Relaxed structures: YSc5GaN7

The amount of S in YSc5GaN7 was varied, by putting it in place of one N atom (next to 6 Sc) in cells of 28 and 14 atoms. In each cell the atoms and the lattice relaxed.

S substituting for N (next to 6 Sc) in YSc5GaN7 (Cm), 7.14% S, relaxed in PBEsol (VASP):
28
Lattice="1.6115 -5.3381 0.0207 6.4361 -0.003 -0.0016 -3.221 1.1097 9.6417" pbc="T T T"
N 1.607 -1.381 0.679
N 4.833 -1.422 0.651
Sc 3.122 -2.761 1.311
Sc 6.548 -2.797 1.269
N 1.609 -4.323 2.038
S 4.834 -4.313 2.061
Sc 4.911 -0.566 2.758
Sc 1.512 -0.516 2.789
N 0.006 -1.916 3.403
N 3.212 -1.908 3.393
Sc 1.609 -3.371 4.104
Sc 4.82 -3.308 4.28
N 0.001 -4.733 4.831
N 3.215 -4.732 4.828
Y 0.011 -0.913 5.582
Y 3.2 -0.906 5.558
N 1.61 -2.476 6.238
N 4.822 -2.446 6.285
Sc 0.011 -3.787 6.936
Sc 3.203 -3.787 6.935
N -0.011 0.092 7.648
N 3.222 0.057 7.697
Ga -1.631 -1.378 8.243
Ga 1.646 -1.327 8.387
N -0.007 -2.707 8.929
N 3.222 -2.731 8.933
Sc -0.004 1.066 9.49
Sc -1.604 -4.176 9.66

S substituting for N (next to 6 Sc) in YSc5GaN7 (Cm), 14.3% S, relaxed in PBEsol (VASP):
14
Lattice="-3.2328 0 0 1.6164 5.4016 -0.0405 0 -1.0869 -9.8043" pbc="T T T"
N 0 2.918 -9.19
Sc -1.616 1.61 -8.649
S 0 -0.051 -7.73
Sc 0 3.656 -6.918
N -1.616 2.367 -6.326
Sc 0 0.936 -5.453
N -1.616 -0.481 -4.861
Y -1.616 3.385 -4.154
N 0 1.822 -3.411
Sc -1.616 0.446 -2.789
N -1.616 4.357 -2.052
Ga 0 2.853 -1.488
N -1.616 1.542 -0.779
Sc 0 -0.015 -0.172
